Computed properties of Ce4AuCdCu2 (Pmmm)

Ce4AuCdCu2 was derived from Ce4AuAgCu2 (Pmmm; itself made from Pr2AgCu by substitution) by replacing Ag by Cd.

How was it computed?
The geometry is from PBE (VASP, 500 eV cutoff) under symmetry constraints. Values from the machine-learned potential PET-OMat-S follow a separate relaxation.

Computing times, on virtual CPUs of a shared server
Method | k-points | One run
PBE (VASP) | 8×5×5 | 1.9 min on 12 CPUs
PET-OMat-S | n/a | under 1 s on 1 CPU
One run is the wall time to compute the 8-atom cell from scratch, at fixed geometry with those k-points, plus any analysis of its bands, orbitals and charges, which differs between methods.

A machine-learned potential finds that this structure, once disturbed, distorts and gains at least 41 meV per atom. The density of states is a broadened average over interpolated bands, and can be 20% or more from the value at the Fermi level itself.

Where are the atoms?
The crystal is orthorhombic (Pmmm). Its primitive cell in POSCAR format:
Ce4AuCdCu2
1.0
4.2698 0 0
0 6.4652 0
0 0 6.5498
Cu Cd Ce Au
2 1 4 1
Direct
0 0 0.5
0 0.5 0.5
0 0 0
0.5 0.7268 0.7141
0.5 0.7268 0.2859
0.5 0.2732 0.7141
0.5 0.2732 0.2859
0 0.5 0

What does the calculation predict?
Property | Method and value
Formation energy (eV/atom) | PBE gives −0.220, PET-OMat-S gives −0.223
Volume per atom (Å³) | PBE gives 22.60, PET-OMat-S gives 22.45
Bulk modulus (GPa) | PET-OMat-S gives 65
Density of states at E_F (states/eV per atom) | PBE gives 2.21

It has no band gap in PBE, and the states at the Fermi level are mainly Ce f. PBE in the program GPAW has no result, as it didn't converge within the allowed steps. LDA in the program GPAW has no result, as it didn't converge within the allowed steps.

What is known of its stability?
At 0 K, PET-OMat-S finds it unstable, with imaginary vibration in a supercell of 64 atoms (down to 43i cm⁻¹).